Relaxed structures: Ba2TiNbO6

In Ba2TiNbO6, one Ti atom in 4 was replaced by Mg or Sn. All runs used one cell of 40 atoms, in which the atoms and the lattice relaxed.

Mg substituting for Ti in Ba2TiNbO6 (P4/mmm), 1 in 4, relaxed in PBE (VASP):
{"group": "Fmm2", "cell": {"a": 11.6, "b": 16.383, "c": 11.602}, "sites": [["Ba", "8c", 0, 0.1186, 0.9993], ["Ba", "8c", 0, 0.1191, 0.504], ["Ba", "16e", 0.2479, 0.1188, 0.751], ["Mg", "4a", 0, 0, 0.7527], ["Nb", "8b", 0.25, 0.25, 0.0021], ["Nb", "8c", 0, 0.2493, 0.2523], ["O", "8c", 0, 0.1249, 0.2532], ["O", "8c", 0, 0.132, 0.752], ["O", "8d", 0.121, 0, 0.1331], ["O", "8d", 0.1261, 0, 0.3802], ["O", "8d", 0.1312, 0, 0.8862], ["O", "8d", 0.1332, 0, 0.6219], ["O", "16e", 0.1252, 0.2488, 0.3775], ["O", "16e", 0.1253, 0.2484, 0.1269], ["O", "16e", 0.2496, 0.1276, 0.5019], ["Ti", "4a", 0, 0, 0.2442], ["Ti", "8d", 0.2445, 0, 0.4971]]}

Sn substituting for Ti in Ba2TiNbO6 (P4/mmm), 1 in 4, relaxed in PBE (VASP):
{"group": "I4/mmm", "cell": {"a": 8.205, "c": 16.43}, "sites": [["Ba", "16m", 0.2474, 0.2474, 0.3788], ["Nb", "4d", 0, 0.5, 0.25], ["Nb", "4e", 0, 0, 0.2524], ["O", "4e", 0, 0, 0.1268], ["O", "4e", 0, 0, 0.3739], ["O", "8g", 0, 0.5, 0.1258], ["O", "8i", 0, 0.2561, 0], ["O", "8j", 0, 0.2495, 0.5], ["O", "16n", 0, 0.2496, 0.2503], ["Sn", "2a", 0, 0, 0], ["Ti", "2b", 0, 0, 0.5], ["Ti", "4c", 0, 0.5, 0]]}
